Computed properties of Nb2Ti3N5 (Immm)

This crystal was modelled from Hf2Ti3N5 (Immm; itself made from TiN by substitution) by replacing Hf by Nb.

The geometry is from PBEsol (VASP, 520 eV cutoff) under symmetry constraints. Values from the machine-learned potential PET-OMat-S follow a separate relaxation.

Computing times, on virtual CPUs of a shared server
Method | k-points | One run
PBEsol (VASP) | 9×9×9 | 2.5 min on 4 CPUs
PET-OMat-S | n/a | under 1 s on 1 CPU
One run is the wall time to compute the 10-atom cell from scratch, at fixed geometry with those k-points, plus any analysis of its bands, orbitals and charges, which differs between methods.

The density of states is a broadened average over interpolated bands, and can be 20% or more from the value at the Fermi level itself.

data_Nb2Ti3N5
_symmetry_space_group_name_H-M 'Immm'
_symmetry_Int_Tables_number 71
_cell_length_a 2.998
_cell_length_b 4.273
_cell_length_c 15.301
_cell_angle_alpha 90
_cell_angle_beta 90
_cell_angle_gamma 90
loop_
_atom_site_label
_atom_site_fract_x
_atom_site_fract_y
_atom_site_fract_z
N1 0.5 0 0.0966
N2 0 0.5 0
N3 0 0.5 0.1934
Ti1 0 0 0.4055
Ti2 0 0 0
Nb1 0 0 0.2006

Formation energy (eV/atom): PBEsol gives −1.665, PET-OMat-S gives −1.441
Volume per atom (Å³): PBEsol gives 9.80, PET-OMat-S gives 10.20
Density of states at E_F (states/eV per atom): PBEsol gives 0.43

It has no band gap in PBEsol, and the states at the Fermi level are mainly Ti d and Nb d.

At 0 K, PET-OMat-S finds it unstable against strain.